Relaxed structures: SbGaSe2Te

In SbGaSe2Te, every Sb atom was replaced by As, In or Bi. Each began in the structure of SbGaSe2Te, and the atoms and the lattice relaxed within its symmetry.

SbGaSe2Te (R3m), unstable to distortion according to a learned potential, relaxed in PBE+D3(BJ) (VASP):
{"group": "R3m", "cell": {"a": 3.995, "c": 27.748}, "sites": [["Ga", "3a", 0, 0, 0.5973], ["Sb", "3a", 0, 0, 0.3901], ["Se", "3a", 0, 0, 0.78], ["Se", "3a", 0, 0, 0.9903], ["Te", "3a", 0, 0, 0.2132]]}

SbGaSe2Te (R3m), unstable to distortion according to a learned potential, relaxed in r2SCAN+rVV10 (VASP):
{"group": "R3m", "cell": {"a": 3.996, "c": 28.825}, "sites": [["Ga", "3a", 0, 0, 0.5989], ["Sb", "3a", 0, 0, 0.3883], ["Se", "3a", 0, 0, 0.7755], ["Se", "3a", 0, 0, 0.9904], ["Te", "3a", 0, 0, 0.2177]]}

AsGaSe2Te (R3m), unstable to distortion according to a learned potential, relaxed in PBE+D3(BJ) (VASP):
{"group": "R3m", "cell": {"a": 3.854, "c": 27.475}, "sites": [["As", "3a", 0, 0, 0.61], ["Ga", "3a", 0, 0, 0.3996], ["Se", "3a", 0, 0, 0.0064], ["Se", "3a", 0, 0, 0.2252], ["Te", "3a", 0, 0, 0.7879]]}

InGaSe2Te (R3m), unstable to distortion according to a learned potential, relaxed in PBE+D3(BJ) (VASP):
{"group": "R3m", "cell": {"a": 3.974, "c": 26.979}, "sites": [["Ga", "3a", 0, 0, 0.4043], ["In", "3a", 0, 0, 0.607], ["Se", "3a", 0, 0, 0.0066], ["Se", "3a", 0, 0, 0.2217], ["Te", "3a", 0, 0, 0.7895]]}

BiGaSe2Te (R3m), unstable to distortion according to a learned potential, relaxed in PBE+D3(BJ) (VASP):
{"group": "R3m", "cell": {"a": 4.044, "c": 28.135}, "sites": [["Bi", "3a", 0, 0, 0.609], ["Ga", "3a", 0, 0, 0.4041], ["Se", "3a", 0, 0, 0.0118], ["Se", "3a", 0, 0, 0.2176], ["Te", "3a", 0, 0, 0.7865]]}

BiGaSe2Te (R3m), unstable to distortion according to a learned potential, relaxed in r2SCAN+rVV10 (VASP):
{"group": "R3m", "cell": {"a": 4.04, "c": 29.181}, "sites": [["Bi", "3a", 0, 0, 0.3891], ["Ga", "3a", 0, 0, 0.5977], ["Se", "3a", 0, 0, 0.7778], ["Se", "3a", 0, 0, 0.9885], ["Te", "3a", 0, 0, 0.2178]]}

AsGaSe2Te (R3m), held on the lattice of SbGaSe2Te, relaxed in PBE+D3(BJ) (VASP):
{"group": "R3m", "cell": {"a": 4.0, "c": 27.724}, "sites": [["As", "3a", 0, 0, 0.6114], ["Ga", "3a", 0, 0, 0.3995], ["Se", "3a", 0, 0, 0.0053], ["Se", "3a", 0, 0, 0.2289], ["Te", "3a", 0, 0, 0.7839]]}
